Relaxed structures: Ni2ZnGe

In Ni2ZnGe, every Ge atom was replaced by C, Cu or Pb. Each began in the structure of Ni2ZnGe, and the atoms and the lattice relaxed within its symmetry.

Ni2ZnGe (Fm-3m), relaxed in revPBE (GPAW):
{"group": "Fm-3m", "cell": {"a": 5.853}, "sites": [["Ge", "4b", 0, 0, 0.5], ["Ni", "8c", 0.25, 0.25, 0.25], ["Zn", "4a", 0, 0, 0]]}

Ni2ZnC (Fm-3m), unstable to distortion according to a learned potential, relaxed in revPBE (GPAW):
{"group": "Fm-3m", "cell": {"a": 5.506}, "sites": [["C", "4b", 0, 0, 0.5], ["Ni", "8c", 0.25, 0.25, 0.25], ["Zn", "4a", 0, 0, 0]]}

Ni2ZnC (Fm-3m), unstable to distortion according to a learned potential, relaxed in r2SCAN (VASP):
{"group": "Fm-3m", "cell": {"a": 5.41}, "sites": [["C", "4b", 0, 0, 0.5], ["Ni", "8c", 0.25, 0.25, 0.25], ["Zn", "4a", 0, 0, 0]]}

Ni2ZnCu (Fm-3m), relaxed in revPBE (GPAW):
{"group": "Fm-3m", "cell": {"a": 5.764}, "sites": [["Cu", "4b", 0, 0, 0.5], ["Ni", "8c", 0.25, 0.25, 0.25], ["Zn", "4a", 0, 0, 0]]}

Ni2ZnCu (Fm-3m), relaxed in r2SCAN (VASP):
{"group": "Fm-3m", "cell": {"a": 5.645}, "sites": [["Cu", "4b", 0, 0, 0.5], ["Ni", "8c", 0.25, 0.25, 0.25], ["Zn", "4a", 0, 0, 0]]}

Ni2ZnPb (Fm-3m), unstable to distortion according to a learned potential, relaxed in revPBE (GPAW):
{"group": "Fm-3m", "cell": {"a": 6.248}, "sites": [["Ni", "8c", 0.25, 0.25, 0.25], ["Pb", "4b", 0, 0, 0.5], ["Zn", "4a", 0, 0, 0]]}

Ni2ZnPb (Fm-3m), unstable to distortion according to a learned potential, relaxed in r2SCAN (VASP):
{"group": "Fm-3m", "cell": {"a": 6.112}, "sites": [["Ni", "8c", 0.25, 0.25, 0.25], ["Pb", "4b", 0, 0, 0.5], ["Zn", "4a", 0, 0, 0]]}

Ni2ZnPb (Fm-3m), held on the lattice of Ni2ZnGe, spin-polarized, relaxed in PBEsol (VASP):
{"group": "Fm-3m", "cell": {"a": 5.728}, "sites": [["Ni", "8c", 0.25, 0.25, 0.25], ["Pb", "4b", 0, 0, 0.5], ["Zn", "4a", 0, 0, 0]]}

Ni2ZnPb (Fm-3m), held on the lattice of Ni2ZnGe, spin-polarized, relaxed in revPBE (GPAW):
{"group": "Fm-3m", "cell": {"a": 5.853}, "sites": [["Ni", "8c", 0.25, 0.25, 0.25], ["Pb", "4b", 0, 0, 0.5], ["Zn", "4a", 0, 0, 0]]}

Ni2ZnPb (Fm-3m), held on the lattice of Ni2ZnGe, spin-polarized, relaxed in r2SCAN (VASP):
{"group": "Fm-3m", "cell": {"a": 5.743}, "sites": [["Ni", "8c", 0.25, 0.25, 0.25], ["Pb", "4b", 0, 0, 0.5], ["Zn", "4a", 0, 0, 0]]}
